Relaxed structures: CsRbK2Cd4As4

A uniaxial stress strained CsRbK2Cd4As4 along [001]. Positive strain is tensile. Indices refer to the conventional cell of the ordered crystal (C2/m). On the hexagonal axes of the simpler crystal in which Cs and Rb aren't told apart, [001] is of the type <10-10>. The atoms and the rest of the lattice relaxed, so that the only stress is the imposed one.

CsRbK2Cd4As4 (C2/m), relaxed in r2SCAN (our DFT code):
{"group": "C2/m", "cell": {"a": 22.645, "b": 4.555, "c": 7.882, "beta": 110.27}, "sites": [["As", "4i", 0.13, 0, 0.4649], ["As", "4i", 0.1336, 0.5, 0.9668], ["Cd", "4i", 0.1336, 0.5, 0.3011], ["Cd", "4i", 0.1338, 0, 0.8009], ["Cs", "2a", 0, 0, 0], ["K", "4i", 0.25, 0.5, 0.7508], ["Rb", "2d", 0, 0.5, 0.5]]}

CsRbK2Cd4As4 (C2/m), relaxed in BEEF-vdW (VASP):
{"group": "C2/m", "cell": {"a": 23.184, "b": 4.671, "c": 8.081, "beta": 110.31}, "sites": [["As", "4i", 0.1288, 0, 0.4637], ["As", "4i", 0.1324, 0.5, 0.9657], ["Cd", "4i", 0.134, 0, 0.8009], ["Cd", "4i", 0.1342, 0.5, 0.3019], ["Cs", "2a", 0, 0, 0], ["K", "4i", 0.2499, 0.5, 0.7511], ["Rb", "2d", 0, 0.5, 0.5]]}

CsRbK2Cd4As4 (C2/m), -1.2% uniaxial strain along [001], relaxed in r2SCAN (our DFT code):
{"group": "C2/m", "cell": {"a": 22.647, "b": 4.574, "c": 7.788, "beta": 109.88}, "sites": [["As", "4i", 0.1301, 0, 0.463], ["As", "4i", 0.1334, 0.5, 0.9646], ["Cd", "4i", 0.1335, 0.5, 0.3007], ["Cd", "4i", 0.1338, 0, 0.8006], ["Cs", "2a", 0, 0, 0], ["K", "4i", 0.2499, 0, 0.2493], ["Rb", "2d", 0, 0.5, 0.5]]}

CsRbK2Cd4As4 (C2/m), -1.2% uniaxial strain along [001], relaxed in PBEsol (our DFT code):
{"group": "C2/m", "cell": {"a": 22.456, "b": 4.552, "c": 7.715, "beta": 109.86}, "sites": [["As", "4i", 0.1298, 0, 0.4613], ["As", "4i", 0.1317, 0.5, 0.9617], ["Cd", "4i", 0.133, 0.5, 0.3002], ["Cd", "4i", 0.1332, 0, 0.8], ["Cs", "2a", 0, 0, 0], ["K", "4i", 0.2499, 0, 0.2491], ["Rb", "2d", 0, 0.5, 0.5]]}

CsRbK2Cd4As4 (C2/m), +1.2% uniaxial strain along [001], relaxed in r2SCAN (our DFT code):
{"group": "C2/m", "cell": {"a": 22.642, "b": 4.536, "c": 7.977, "beta": 110.61}, "sites": [["As", "4i", 0.1299, 0, 0.793], ["As", "4i", 0.1338, 0.5, 0.2986], ["Cd", "4i", 0.1337, 0.5, 0.9656], ["Cd", "4i", 0.1339, 0, 0.4663], ["Cs", "2a", 0, 0, 0], ["K", "4i", 0.2499, 0.5, 0.7489], ["Rb", "2d", 0, 0.5, 0.5]]}

CsRbK2Cd4As4 (C2/m), +1.2% uniaxial strain along [001], relaxed in PBEsol (our DFT code):
{"group": "C2/m", "cell": {"a": 22.465, "b": 4.499, "c": 7.902, "beta": 110.56}, "sites": [["As", "4i", 0.129, 0, 0.792], ["As", "4i", 0.1326, 0.5, 0.297], ["Cd", "4i", 0.1331, 0.5, 0.9655], ["Cd", "4i", 0.1332, 0, 0.4661], ["Cs", "2a", 0, 0, 0], ["K", "4i", 0.2499, 0.5, 0.7487], ["Rb", "2d", 0, 0.5, 0.5]]}

CsRbK2Cd4As4 (C2/m), +2.4% uniaxial strain along [001], relaxed in r2SCAN (our DFT code):
{"group": "C2/m", "cell": {"a": 22.618, "b": 4.519, "c": 8.071, "beta": 110.77}, "sites": [["As", "4i", 0.1298, 0, 0.7909], ["As", "4i", 0.1339, 0.5, 0.2967], ["Cd", "4i", 0.1338, 0.5, 0.9649], ["Cd", "4i", 0.1339, 0, 0.4656], ["Cs", "2a", 0, 0, 0], ["K", "4i", 0.2498, 0.5, 0.7485], ["Rb", "2d", 0, 0.5, 0.5]]}

CsRbK2Cd4As4 (C2/m), +2.4% uniaxial strain along [001], relaxed in PBEsol (our DFT code):
{"group": "C2/m", "cell": {"a": 22.44, "b": 4.479, "c": 7.996, "beta": 110.71}, "sites": [["As", "4i", 0.1288, 0, 0.7895], ["As", "4i", 0.1328, 0.5, 0.2949], ["Cd", "4i", 0.1332, 0.5, 0.9647], ["Cd", "4i", 0.1332, 0, 0.4654], ["Cs", "2a", 0, 0, 0], ["K", "4i", 0.2498, 0.5, 0.7484], ["Rb", "2d", 0, 0.5, 0.5]]}

CsRbK2Cd4As4 (C2/m), +2.4% uniaxial strain along [001], relaxed in BEEF-vdW (VASP):
{"group": "C2/m", "cell": {"a": 23.173, "b": 4.622, "c": 8.279, "beta": 110.73}, "sites": [["As", "4i", 0.1283, 0, 0.7884], ["As", "4i", 0.1331, 0.5, 0.2947], ["Cd", "4i", 0.134, 0, 0.466], ["Cd", "4i", 0.1344, 0.5, 0.9655], ["Cs", "2a", 0, 0, 0], ["K", "4i", 0.2497, 0.5, 0.7478], ["Rb", "2d", 0, 0.5, 0.5]]}

CsRbK2Cd4As4 (C2/m), +2.4% uniaxial strain along [001], other dimensions held, relaxed in r2SCAN (our DFT code):
{"group": "C2/m", "cell": {"a": 22.711, "b": 4.554, "c": 8.071, "beta": 110.71}, "sites": [["As", "4i", 0.1299, 0, 0.4679], ["As", "4i", 0.1338, 0.5, 0.9701], ["Cd", "4i", 0.1337, 0.5, 0.3024], ["Cd", "4i", 0.1339, 0, 0.802], ["Cs", "2a", 0, 0, 0], ["K", "4i", 0.2499, 0.5, 0.7512], ["Rb", "2d", 0, 0.5, 0.5]]}

CsRbK2Cd4As4 (C2/m), +2.4% uniaxial strain along [001], other dimensions held, relaxed in PBEsol (our DFT code):
{"group": "C2/m", "cell": {"a": 22.518, "b": 4.529, "c": 7.996, "beta": 110.7}, "sites": [["As", "4i", 0.1291, 0, 0.4669], ["As", "4i", 0.1326, 0.5, 0.9689], ["Cd", "4i", 0.1331, 0.5, 0.3012], ["Cd", "4i", 0.1332, 0, 0.8007], ["Cs", "2a", 0, 0, 0], ["K", "4i", 0.2499, 0.5, 0.7513], ["Rb", "2d", 0, 0.5, 0.5]]}
